Tetragonal CsKCa2Sb2 from first principles

CsKCa2Sb2 was built from CsKCa2P2 (P4mm) by replacing P by Sb.

VASP relaxed the cell in r2SCAN, with PBE PAW potentials (K_sv, Ca_sv, Sb, Cs_sv), a 450 eV cutoff, Gaussian smearing of 0.02 eV. That geometry also served for the hybrid HSE06 (VASP). A copy was also relaxed with PBEsol (Quantum ESPRESSO) and the machine-learned potential PET-OMAD-S+D3(BJ).

Computing times, on virtual CPUs of a shared Intel Xeon server
Method | k-points | One run
r2SCAN (VASP) | 5×5×4 | not given
PBEsol (Quantum ESPRESSO) | 5×5×4 | 4.4 min on 2 CPUs
SCAN (VASP) | 5×5×4 | not given
TASK (GPAW) | 5×5×4 | not given
HSE06 (VASP) | 3×3×2 | not given
DD-r2SCANH (VASP) | 3×3×2 | not given
PET-OMAD-S+D3(BJ) | n/a | under 1 s on 1 CPU
One run is the wall time to compute the 6-atom cell from scratch, at fixed geometry with those k-points, plus any analysis of its bands, orbitals and charges, which differs between methods. One run of DD-r2SCANH (VASP) leaves out the run for its permittivity.

Spin-orbit coupling is left out of the properties listed below, though the crystal holds Sb.

The crystal is tetragonal (P4mm). Its primitive cell in fractional coordinates:
a, b, c = 5.41, 5.41, 8.569 Å; α, β, γ = 90°, 90°, 90°
Sb 0 0 0.431
Sb 0.5 0.5 0.8175
K 0.5 0.5 0.2608
Ca 0.5 0 0.6228
Ca 0 0.5 0.6228
Cs 0 0 0.9902

Band gap (eV): r2SCAN gives 1.86, HSE06 gives 2.08, PBEsol gives 1.45
Formation energy (eV/atom): r2SCAN gives −0.992, PBEsol gives −0.818, PET-OMAD-S+D3(BJ) gives −0.830
Volume per atom (Å³): r2SCAN gives 41.80, PBEsol gives 39.96, PET-OMAD-S+D3(BJ) gives 37.41
Mean static permittivity: PBEsol gives 12.9
Bulk modulus (GPa): PBEsol gives 19, PET-OMAD-S+D3(BJ) gives 22
Harmonic-mean electron mass (m_e): r2SCAN gives 0.640, PBEsol gives 0.599
Harmonic-mean hole mass (m_e): PBEsol gives 0.85

In r2SCAN the gap is direct; the valence edge is mainly Sb p; the conduction edge is mainly Ca d. TASK in the program GPAW disagrees on the band gap, giving 2.85 eV.

At 0 K, r2SCAN finds no imaginary vibration at the zone centre.